Crystal record: SrAg2Al2 (I4/mmm)

SrAg2Al2 was built from SrAg2Sn2 (I4/mmm) by replacing Sn by Al.

Method
GPAW relaxed the cell in LDA, with GPAW's LDA PAW data sets, plane waves to 550 eV, Gaussian smearing of 0.1 eV. A copy was also relaxed with the machine-learned potential PET-OMAD-S and PBEsol (VASP).

Computing times, on virtual CPUs of a shared server
Method | k-points | One run
LDA (GPAW) | 8×8×8 | 2 min on 2 CPUs
PBEsol (VASP) | 8×8×8 | not given
r2SCAN (VASP) | 8×8×8 | not given
PET-OMAD-S | n/a | under 1 s on 1 CPU
One run is the wall time to compute the 5-atom cell from scratch, at fixed geometry with those k-points, plus any analysis of its bands, orbitals and charges, which differs between methods.

The density of states is a broadened average over interpolated bands, and can be 20% or more from the value at the Fermi level itself.

Structure
data_SrAg2Al2
_symmetry_space_group_name_H-M 'I4/mmm'
_symmetry_Int_Tables_number 139
_cell_length_a 4.54
_cell_length_b 4.54
_cell_length_c 10.181
_cell_angle_alpha 90
_cell_angle_beta 90
_cell_angle_gamma 90
loop_
_atom_site_label
_atom_site_fract_x
_atom_site_fract_y
_atom_site_fract_z
Sr1 0 0 0
Ag1 0 0.5 0.25
Al1 0 0 0.371

Properties
Property | LDA | PET-OMAD-S | PBEsol
Formation energy (eV/atom) | −0.282 | −0.250 | −0.248
Volume per atom (Å³) | 20.98 | 21.60 | 21.74
Bulk modulus (GPa) | n/a | 60 | n/a
Density of states at E_F (states/eV per atom) | 0.52 | n/a | 0.51
Highest phonon at Γ (cm⁻¹) | n/a | 310 | n/a

It has no band gap in LDA. Local-orbital revPBE in the program SIESTA disagrees on the volume per atom, giving 23.42 Å³.

Stability
At 0 K, LDA in the program VASP finds no imaginary vibration at the zone centre.